Relaxed structures: Rb3LuCl6

In Rb3LuCl6, a fraction x of the Cl atoms was replaced by Br. Every composition used one cell of 10 atoms with 6 of these sites, and the atoms and the lattice relaxed.

Rb3LuCl6 (R-3), relaxed in r2SCAN (our DFT code):
{"group": "R-3", "cell": {"a": 8.068, "c": 18.393}, "sites": [["Cl", "18f", 0.0438, 0.2804, 0.5818], ["Lu", "3b", 0, 0, 0.5], ["Rb", "3a", 0, 0, 0], ["Rb", "6c", 0, 0, 0.269]]}

Rb3LuCl6 (R-3), relaxed in MS1 (VASP):
{"group": "R-3", "cell": {"a": 8.119, "c": 18.705}, "sites": [["Cl", "18f", 0.0432, 0.2791, 0.5806], ["Lu", "3b", 0, 0, 0.5], ["Rb", "3a", 0, 0, 0], ["Rb", "6c", 0, 0, 0.2701]]}

Rb3LuBrCl5 (P1), relaxed in PBEsol (our DFT code):
10
Lattice="3.8935 2.4745 6.1355 -4.1723 2.5809 6.2747 -0.0464 -4.4309 5.9722" pbc="T T T"
Rb -0.16 0.263 4.974
Rb -0.01 -4.376 6.056
Cl -2.175 0.435 7.6
Cl 1.188 1.814 7.602
Cl 0.691 -1.762 7.816
Lu -0.137 0.267 9.159
Br -1.009 2.513 10.51
Cl -1.502 -1.213 10.749
Cl 1.851 0.112 10.771
Rb -0.248 0.326 13.456

Rb3LuBrCl5 (P1), relaxed in HSE06 (VASP):
10
Lattice="3.9631 2.5015 6.3171 -4.2014 2.5981 6.4365 -0.0354 -4.5175 6.1571" pbc="T T T"
Rb -0.152 0.255 5.128
Rb -0.001 -4.461 6.237
Cl -2.175 0.424 7.846
Cl 1.228 1.806 7.839
Cl 0.71 -1.815 8.065
Lu -0.111 0.245 9.423
Br -0.982 2.519 10.793
Cl -1.488 -1.247 11.042
Cl 1.91 0.082 11.045
Rb -0.207 0.295 13.836

Rb3LuBr4Cl2 (P-1), relaxed in PBEsol (our DFT code):
{"group": "P-1", "cell": {"a": 7.4, "b": 7.921, "c": 8.085, "alpha": 94.89, "beta": 115.39, "gamma": 114.88}, "sites": [["Br", "2i", 0.1174, 0.8126, 0.3654], ["Br", "2i", 0.4289, 0.6974, 0.8304], ["Cl", "2i", 0.156, 0.3568, 0.3373], ["Lu", "1g", 0, 0.5, 0.5], ["Rb", "1a", 0, 0, 0], ["Rb", "2i", 0.4739, 0.2735, 0.7101]]}

Rb3LuBr4Cl2 (P-1), relaxed in LDA (GPAW):
{"group": "P-1", "cell": {"a": 7.038, "b": 7.451, "c": 8.007, "alpha": 96.27, "beta": 113.66, "gamma": 113.39}, "sites": [["Br", "2i", 0.101, 0.816, 0.3548], ["Br", "2i", 0.4221, 0.7252, 0.8289], ["Cl", "2i", 0.1885, 0.3614, 0.352], ["Lu", "1g", 0, 0.5, 0.5], ["Rb", "1a", 0, 0, 0], ["Rb", "2i", 0.4706, 0.2588, 0.719]]}

Rb3LuBr4Cl2 (P-1), relaxed in MS1 (VASP):
{"group": "P-1", "cell": {"a": 7.629, "b": 8.097, "c": 8.213, "alpha": 94.64, "beta": 115.42, "gamma": 115.69}, "sites": [["Br", "2i", 0.1159, 0.8076, 0.3627], ["Br", "2i", 0.4259, 0.7009, 0.8272], ["Cl", "2i", 0.149, 0.356, 0.3381], ["Lu", "1g", 0, 0.5, 0.5], ["Rb", "1a", 0, 0, 0], ["Rb", "2i", 0.4749, 0.2733, 0.7105]]}

Rb3LuBr4Cl2 (P-1), relaxed in HISS (our DFT code):
{"group": "P-1", "cell": {"a": 7.561, "b": 8.065, "c": 8.151, "alpha": 94.81, "beta": 115.61, "gamma": 115.31}, "sites": [["Br", "2i", 0.1199, 0.8104, 0.3662], ["Br", "2i", 0.4285, 0.6958, 0.8308], ["Cl", "2i", 0.1504, 0.3559, 0.3363], ["Lu", "1g", 0, 0.5, 0.5], ["Rb", "1a", 0, 0, 0], ["Rb", "2i", 0.4762, 0.2762, 0.7088]]}

Rb3LuBr4Cl2 (P-1), relaxed in HSE06 (VASP):
{"group": "P-1", "cell": {"a": 7.624, "b": 8.124, "c": 8.191, "alpha": 94.76, "beta": 115.67, "gamma": 115.45}, "sites": [["Br", "2i", 0.1188, 0.8093, 0.3655], ["Br", "2i", 0.4284, 0.697, 0.8305], ["Cl", "2i", 0.1487, 0.356, 0.3358], ["Lu", "1g", 0, 0.5, 0.5], ["Rb", "1a", 0, 0, 0], ["Rb", "2i", 0.476, 0.276, 0.7089]]}

Rb3LuBr5Cl (P1), relaxed in PBEsol (our DFT code):
10
Lattice="4.3446 2.5759 6.4791 -4.1562 2.6161 6.3446 0.1306 -4.4417 6.1344" pbc="T T T"
Rb 0.2 0.302 5.107
Rb 4.261 2.554 6.557
Cl 1.424 1.836 7.736
Br -2.059 0.495 7.872
Br 0.973 -1.851 8.114
Lu 0.179 0.41 9.441
Br -0.598 2.693 10.742
Br 2.39 0.269 11.042
Br -1.199 -1.113 11.218
Rb 0.209 0.357 13.961

Rb3LuBr5Cl (P1), relaxed in HSE06 (VASP):
10
Lattice="4.3711 2.5849 6.6732 -4.2132 2.6463 6.5471 0.1323 -4.5662 6.3606" pbc="T T T"
Rb 0.18 0.284 5.312
Rb 4.294 2.561 6.743
Cl 1.434 1.818 8.028
Br -2.104 0.474 8.163
Br 0.956 -1.907 8.381
Lu 0.166 0.371 9.75
Br -0.623 2.683 11.064
Br 2.401 0.204 11.373
Br -1.217 -1.18 11.554
Rb 0.19 0.27 14.419

Rb3LuBr6 (R-3), relaxed in MS1 (VASP):
{"group": "R-3", "cell": {"a": 8.53, "c": 19.747}, "sites": [["Br", "18f", 0.0427, 0.2817, 0.5808], ["Lu", "3b", 0, 0, 0.5], ["Rb", "3a", 0, 0, 0], ["Rb", "6c", 0, 0, 0.2735]]}

Rb3LuBr6 (R-3), relaxed in HISS (our DFT code):
{"group": "R-3", "cell": {"a": 8.486, "c": 19.615}, "sites": [["Br", "18f", 0.0398, 0.2811, 0.5817], ["Lu", "3b", 0, 0, 0.5], ["Rb", "3a", 0, 0, 0], ["Rb", "6c", 0, 0, 0.2756]]}

Rb3LuBr6 (R-3), relaxed in HSE06 (VASP):
{"group": "R-3", "cell": {"a": 8.534, "c": 19.852}, "sites": [["Br", "18f", 0.04, 0.281, 0.5811], ["Lu", "3b", 0, 0, 0.5], ["Rb", "3a", 0, 0, 0], ["Rb", "6c", 0, 0, 0.2764]]}
